Relaxed structures: AgAuO

One point defect at a time was put into AgAuO: O vacancy; Ag vacancy; Au-on-Ag antisite. The perfect cell has 24 atoms. Its lattice was held, and the atoms relaxed.

AgAuO (Cmme), relaxed in PBEsol (Quantum ESPRESSO):
{"group": "Cmme", "cell": {"a": 6.347, "b": 7.654, "c": 4.236}, "sites": [["Ag", "4c", 0, 0, 0], ["Au", "4f", 0.25, 0.25, 0.5], ["O", "4g", 0, 0.25, 0.7887]]}

A neutral O vacancy in AgAuO (Cmme), 24-atom cell, relaxed in PBEsol (Quantum ESPRESSO):
{"group": "Fmm2", "cell": {"a": 12.695, "b": 15.307, "c": 8.471}, "sites": [["Ag", "8c", 0, 0.09, 0.8656], ["Ag", "8c", 0, 0.1346, 0.3789], ["Ag", "16e", 0.2476, 0.1239, 0.3732], ["Au", "8d", 0.1041, 0, 0.1023], ["Au", "8d", 0.1294, 0, 0.6106], ["Au", "16e", 0.1253, 0.2398, 0.6439], ["O", "4a", 0, 0, 0.4696], ["O", "8b", 0.25, 0.25, 0.4965], ["O", "8c", 0, 0.2308, 0.7897], ["O", "8d", 0.2402, 0, 0.2464]]}

A neutral Ag vacancy in AgAuO (Cmme), 24-atom cell, relaxed in PBEsol (Quantum ESPRESSO):
{"group": "C2/m", "cell": {"a": 8.471, "b": 12.695, "c": 8.748, "beta": 118.96}, "sites": [["Ag", "2b", 0, 0.5, 0], ["Ag", "4f", 0.25, 0.25, 0.5], ["Ag", "4g", 0, 0.2584, 0], ["Ag", "4i", 0.2434, 0, 0.4637], ["Au", "8j", 0.0968, 0.3722, 0.7389], ["Au", "8j", 0.1092, 0.1231, 0.7712], ["O", "4i", 0.0249, 0, 0.2079], ["O", "4i", 0.0497, 0.5, 0.2702], ["O", "8j", 0.2479, 0.2467, 0.7507]]}

A neutral Au-on-Ag antisite in AgAuO (Cmme), 24-atom cell, relaxed in PBEsol (Quantum ESPRESSO):
{"group": "C2/m", "cell": {"a": 8.471, "b": 12.695, "c": 8.748, "beta": 118.96}, "sites": [["Ag", "2b", 0, 0.5, 0], ["Ag", "4f", 0.25, 0.25, 0.5], ["Ag", "4g", 0, 0.2461, 0], ["Ag", "4i", 0.241, 0.5, 0.5212], ["Au", "2a", 0, 0, 0], ["Au", "8j", 0.1142, 0.3757, 0.7453], ["Au", "8j", 0.1281, 0.127, 0.757], ["O", "4i", 0.0107, 0, 0.2365], ["O", "4i", 0.0333, 0.5, 0.2561], ["O", "8j", 0.2348, 0.2473, 0.2513]]}
